Relaxed structures: SnGeO4

Biaxial strain was applied to SnGeO4 in the (100) plane. Positive strain is tensile. Indices refer to the conventional cell of the ordered crystal (P21/c). On the tetragonal axes of the simpler crystal in which Ge and Sn aren't told apart, (100) is of the type {101}. The atoms and the rest of the lattice relaxed, so that the only stress is the imposed one.

SnGeO4 (P21/c), -1.5% biaxial strain in the (100) plane, relaxed in PBE (VASP):
{"group": "P2_1/c", "cell": {"a": 5.574, "b": 4.623, "c": 5.473, "beta": 111.8}, "sites": [["Ge", "2a", 0, 0, 0], ["O", "4e", 0.1387, 0.7073, 0.8303], ["O", "4e", 0.3327, 0.1708, 0.13], ["Sn", "2d", 0.5, 0, 0.5]]}

SnGeO4 (P21/c), -0.75% biaxial strain in the (100) plane, relaxed in PBE (VASP):
{"group": "P2_1/c", "cell": {"a": 5.557, "b": 4.658, "c": 5.514, "beta": 112.12}, "sites": [["Ge", "2a", 0, 0, 0], ["O", "4e", 0.1386, 0.7071, 0.8295], ["O", "4e", 0.3332, 0.1708, 0.1307], ["Sn", "2d", 0.5, 0, 0.5]]}

SnGeO4 (P21/c), +0.75% biaxial strain in the (100) plane, relaxed in PBE (VASP):
{"group": "P2_1/c", "cell": {"a": 5.527, "b": 4.728, "c": 5.598, "beta": 112.81}, "sites": [["Ge", "2a", 0, 0, 0], ["O", "4e", 0.1382, 0.7057, 0.8281], ["O", "4e", 0.3343, 0.1703, 0.1319], ["Sn", "2d", 0.5, 0, 0.5]]}

SnGeO4 (P21/c), +1.5% biaxial strain in the (100) plane, relaxed in PBE (VASP):
{"group": "P2_1/c", "cell": {"a": 5.515, "b": 4.764, "c": 5.639, "beta": 113.17}, "sites": [["Ge", "2a", 0, 0, 0], ["O", "4e", 0.1379, 0.7047, 0.8274], ["O", "4e", 0.3349, 0.17, 0.1324], ["Sn", "2d", 0.5, 0, 0.5]]}

SnGeO4 (P21/c), +1.5% biaxial strain in the (100) plane, other dimensions held, relaxed in PBE (VASP):
{"group": "P2_1/c", "cell": {"a": 5.553, "b": 4.764, "c": 5.639, "beta": 112.76}, "sites": [["Ge", "2a", 0, 0, 0], ["O", "4e", 0.1388, 0.7048, 0.8278], ["O", "4e", 0.3339, 0.1705, 0.1326], ["Sn", "2d", 0.5, 0, 0.5]]}
